Relaxed structures: Ti3Zn2Ga

Films of Ti3Zn2Ga were cut with (110) or (101) faces. Each has the bulk's composition, and bare surfaces. Indices refer to the conventional cell of the ordered crystal (P4/mmm). On the tetragonal axes of the simpler crystal in which Zn and Ga aren't told apart, (110) is of the type {110} and (101) is of the type {301}. The in-plane lattice was held at the bulk's, and all atoms relaxed.

Ti3Zn2Ga (P4/mmm), relaxed in r2SCAN+SOC:
{"group": "P4/mmm", "cell": {"a": 2.814, "c": 11.56}, "sites": [["Ga", "1d", 0.5, 0.5, 0.5], ["Ti", "1a", 0, 0, 0], ["Ti", "2g", 0, 0, 0.3333], ["Zn", "2h", 0.5, 0.5, 0.1657]]}

The (110) surface of Ti3Zn2Ga (P4/mmm), 7.9 Å film, relaxed in r2SCAN+SOC:
24
Lattice="11.5598 0 0 0 3.9793 0 0 0 18.9077" pbc="T T F"
Ga 5.78 0 6.356
Ti 0 1.99 6.538
Ti 3.895 1.99 6.483
Ti 7.665 1.99 6.483
Zn 1.929 0 6.585
Zn 9.631 0 6.585
Zn 1.942 1.99 8.438
Ga 5.78 1.99 8.404
Zn 9.618 1.99 8.438
Ti 0 0 8.484
Ti 3.893 0 8.467
Ti 7.667 0 8.467
Ti 0 1.99 10.424
Ti 3.893 1.99 10.441
Ti 7.667 1.99 10.441
Zn 1.942 0 10.47
Ga 5.78 0 10.504
Zn 9.618 0 10.47
Zn 1.929 1.99 12.323
Zn 9.631 1.99 12.323
Ti 0 0 12.37
Ti 3.895 0 12.424
Ti 7.665 0 12.424
Ga 5.78 1.99 12.552

The (101) surface of Ti3Zn2Ga (P4/mmm), 8.1 Å film, relaxed in r2SCAN:
18
Lattice="11.8983 0 0 0 2.8138 0 0 0 20.2227" pbc="T T F"
Zn 1.527 1.407 6.517
Ti 7.483 0 6.65
Ti 11.249 0 7.343
Ga 5.263 1.407 7.278
Ti 3.129 0 8.26
Zn 9.078 1.407 8.279
Ti 6.854 0 9.221
Zn 0.876 1.407 9.175
Ti 10.587 0 10.111
Ga 4.637 1.407 10.111
Ti 2.421 0 11.001
Zn 8.399 1.407 11.048
Zn 0.197 1.407 11.944
Ti 6.146 0 11.963
Ti 9.924 0 12.88
Ga 4.011 1.407 12.944
Ti 1.792 0 13.572
Zn 7.748 1.407 13.705

The (101) surface of Ti3Zn2Ga (P4/mmm), 8.1 Å film, relaxed in PBEsol:
18
Lattice="11.8603 0 0 0 2.785 0 0 0 20.2227" pbc="T T F"
Zn 1.566 1.393 6.549
Ti 7.411 0 6.655
Ga 5.181 1.393 7.258
Ti 11.26 0 7.434
Ti 3.087 0 8.322
Zn 9.038 1.393 8.262
Ti 6.789 0 9.176
Zn 0.888 1.393 9.252
Ti 10.553 0 10.111
Ga 4.623 1.393 10.111
Ti 2.457 0 11.047
Zn 8.357 1.393 10.971
Ti 6.158 0 11.9
Zn 0.207 1.393 11.961
Ti 9.845 0 12.789
Ga 4.064 1.393 12.965
Ti 1.834 0 13.568
Zn 7.679 1.393 13.673

The (101) surface of Ti3Zn2Ga (P4/mmm), 8.1 Å film, relaxed in r2SCAN+SOC:
18
Lattice="11.8973 0 0 0 2.8138 0 0 0 20.2227" pbc="T T F"
Zn 1.525 1.407 6.519
Ti 7.483 0 6.651
Ti 11.247 0 7.343
Ga 5.263 1.407 7.279
Ti 3.129 0 8.26
Zn 9.077 1.407 8.28
Ti 6.853 0 9.222
Zn 0.875 1.407 9.174
Ti 10.586 0 10.111
Ga 4.637 1.407 10.111
Ti 2.421 0 11.001
Zn 8.399 1.407 11.048
Zn 0.197 1.407 11.942
Ti 6.145 0 11.963
Ti 9.925 0 12.88
Ga 4.01 1.407 12.944
Ti 1.791 0 13.572
Zn 7.748 1.407 13.704
